Relaxed structures: TiHfCN

The amount of Zr in TiHfCN was varied, by putting it in place of one Hf atom (next to 6 N) in cells of 32 and 16 atoms. In each cell the atoms and the lattice relaxed.

TiHfCN (R3m), relaxed in r2SCAN (VASP):
{"group": "R3m", "cell": {"a": 3.154, "c": 30.545}, "sites": [["C", "3a", 0, 0, 0.1224], ["C", "3a", 0, 0, 0.3739], ["Hf", "3a", 0, 0, 0.2529], ["Hf", "3a", 0, 0, 0.4965], ["N", "3a", 0, 0, 0.6261], ["N", "3a", 0, 0, 0.8769], ["Ti", "3a", 0, 0, 0.0036], ["Ti", "3a", 0, 0, 0.7476]]}

Zr substituting for Hf (next to 6 N) in TiHfCN (R3m), 12.5% Zr, relaxed in PBEsol (VASP):
{"group": "R3m", "cell": {"a": 6.265, "c": 30.383}, "sites": [["C", "3a", 0, 0, 0.6218], ["C", "3a", 0, 0, 0.874], ["C", "9b", 0.0006, 0.5003, 0.8742], ["C", "9b", 0.1669, 0.3337, 0.955], ["Hf", "3a", 0, 0, 0.9969], ["Hf", "9b", 0.0001, 0.5, 0.7529], ["Hf", "9b", 0.1668, 0.3335, 0.3303], ["N", "3a", 0, 0, 0.1271], ["N", "3a", 0, 0, 0.3766], ["N", "9b", 0.0045, 0.5022, 0.1277], ["N", "9b", 0.1684, 0.3369, 0.7094], ["Ti", "3a", 0, 0, 0.2475], ["Ti", "3a", 0, 0, 0.5028], ["Ti", "9b", 0.0001, 0.5001, 0.2476], ["Ti", "9b", 0.0004, 0.5002, 0.503], ["Zr", "3a", 0, 0, 0.753]]}

Zr substituting for Hf (next to 6 N) in TiHfCN (R3m), 25% Zr, relaxed in PBEsol (VASP):
16
Lattice="1.5671 2.7142 0 1.5671 -2.7142 0 0 -1.8095 -20.2774" pbc="T T T"
Ti 1.567 0.905 -20.178
C 1.567 -2.714 -19.018
Ti 1.567 -0.905 -17.8
C 1.567 0.905 -16.562
Hf 1.567 -2.714 -15.292
N 1.567 -0.905 -13.888
Hf 1.567 0.905 -12.584
N 1.567 -2.714 -11.346
Ti 1.567 -0.905 -10.057
C 1.567 0.905 -8.913
Ti 1.567 -2.714 -7.693
C 1.567 -0.905 -6.455
Hf 1.567 0.905 -5.174
N 1.567 -2.714 -3.806
Zr 1.567 -0.905 -2.446
N 1.567 0.905 -1.146

Zr substituting for Hf (next to 6 N) in TiHfCN (R3m), 25% Zr, relaxed in r2SCAN (VASP):
16
Lattice="1.5784 2.7338 0 1.5784 -2.7338 0 0 -1.8225 -20.4307" pbc="T T T"
Ti 1.578 0.911 -20.32
C 1.578 -2.734 -19.164
Ti 1.578 -0.911 -17.931
C 1.578 0.911 -16.668
Hf 1.578 -2.734 -15.416
N 1.578 -0.911 -13.985
Hf 1.578 0.911 -12.681
N 1.578 -2.734 -11.462
Ti 1.578 -0.911 -10.12
C 1.578 0.911 -8.985
Ti 1.578 -2.734 -7.749
C 1.578 -0.911 -6.486
Hf 1.578 0.911 -5.221
N 1.578 -2.734 -3.834
Zr 1.578 -0.911 -2.466
N 1.578 0.911 -1.171
